Crystal record: In2GaTe4 (P3m1)

In2GaTe4 was built from In2GaS4 (P3m1) by replacing S by Te.

How was it computed?
Structure relaxed by PBE+D3(BJ) in the program GPAW. Relaxed separately: LDA (VASP).

Computing times, on virtual CPUs of a shared server
Method | k-points | One run
PBE+D3(BJ) (GPAW) | 10×10×3 | 3 min on 2 CPUs
LDA (VASP) | 10×10×3 | not given
r2SCAN+D3(BJ) (GPAW) | 10×10×3 | 10 min on 8 CPUs
One run is the wall time to compute the 7-atom cell from scratch, at fixed geometry with those k-points, plus any analysis of its bands, orbitals and charges, which differs between methods.

The density of states is a broadened average over interpolated bands, and can be 20% or more from the value at the Fermi level itself.

Where are the atoms?
The crystal is trigonal, P3m1 (No. 156), with a = 4.321 Å, c = 14.306 Å. Its sites are Te 1a (0, 0, 0.1116), 1b (1/3, 2/3, 0.8778), 1a (0, 0, 0.6139), 1b (1/3, 2/3, 0.4029); Ga 1b (1/3, 2/3, 0.6928); In 1c (2/3, 1/3, 0.9941), 1a (0, 0, 0.3070).

What does the calculation predict?
Method | Formation energy (eV/atom) | Volume per atom (Å³) | Density of states at E_F (states/eV per atom)
PBE+D3(BJ) | −0.199 | 33.05 | 0.47
LDA | −0.192 | 32.02 | 0.45

It has no band gap in PBE+D3(BJ), and the states at the Fermi level are mainly Te p and In s.